Crystal record: Cs5Na3Te8 (Cm)

This crystal was modelled from RbTe (Pbam) by replacing Rb by Na, then replacing 62.5% of the Na by Cs in an ordered pattern.

We optimised the atoms and lattice with plane-wave PBEsol in VASP, keeping the symmetry. We then ran G0W0@PBEsol (VASP) on the result.

Computing times, on virtual CPUs of a shared Intel Xeon server
Method | k-points | One run
PBEsol (VASP) | 4×4×3 | not given
r2SCAN (GPAW) | 4×4×3 | 16 min on 8 CPUs
HSE06 (VASP) | 2×2×2 | not given
sX-LDA (VASP) | 2×2×2 | not given
G0W0@PBEsol (VASP) | 2×2×2 | not given
evGW0@PBEsol (VASP) | 2×2×1 | not given
One run is the wall time to compute the 16-atom cell from scratch, at fixed geometry with those k-points, plus any analysis of its bands, orbitals and charges, which differs between methods.

An atom moved by 1.0 Å as the cell relaxed, so its bonds may not be those that it was built with. The cell's proportions changed by 45% as it relaxed. The relaxed crystal lies within 0.1 Å of the higher symmetry Amm2. In a test of crystals so near a higher symmetry, about one in twenty had stopped over 1 meV per atom short of its minimum. The G0W0@PBEsol gap is rough, as its basis and k-mesh aren't fully converged. Spin-orbit coupling is left out of the properties listed below, though the crystal holds Te.

The crystal is monoclinic (Cm). Its primitive cell in fractional coordinates:
a, b, c = 8.216, 8.216, 9.884 Å; α, β, γ = 89.99°, 90.01°, 106.51°
Cs 0.9324 0.0676 0.8758
Cs 0.6219 0.3781 0.1203
Cs 0.134 0.866 0.144
Cs 0.6252 0.3748 0.6288
Cs 0.133 0.867 0.6073
Na 0.369 0.631 0.8717
Na 0.8715 0.1285 0.3704
Na 0.3729 0.6271 0.3767
Te 0.6081 0.8734 0.6192
Te 0.1266 0.3919 0.6192
Te 0.2625 0.2421 0.3758
Te 0.7579 0.7375 0.3758
Te 0.4696 0.0175 0.8759
Te 0.9825 0.5304 0.8759
Te 0.6073 0.8741 0.1316
Te 0.1259 0.3927 0.1316

Property | PBEsol | G0W0@PBEsol
Band gap (eV) | 0.83 | 1.80
Formation energy (eV/atom) | −0.771 | n/a
Volume per atom (Å³) | 39.98 | n/a

In PBEsol the gap is indirect; the valence edge is mainly Te p; the conduction edge is mainly Te p. The self-consistent evGW0@PBEsol in the program VASP gives a band gap of 1.80 eV.

At 0 K, the machine-learned potential PET-OMat-S+D3(BJ) finds a vibration that is very soft or unstable.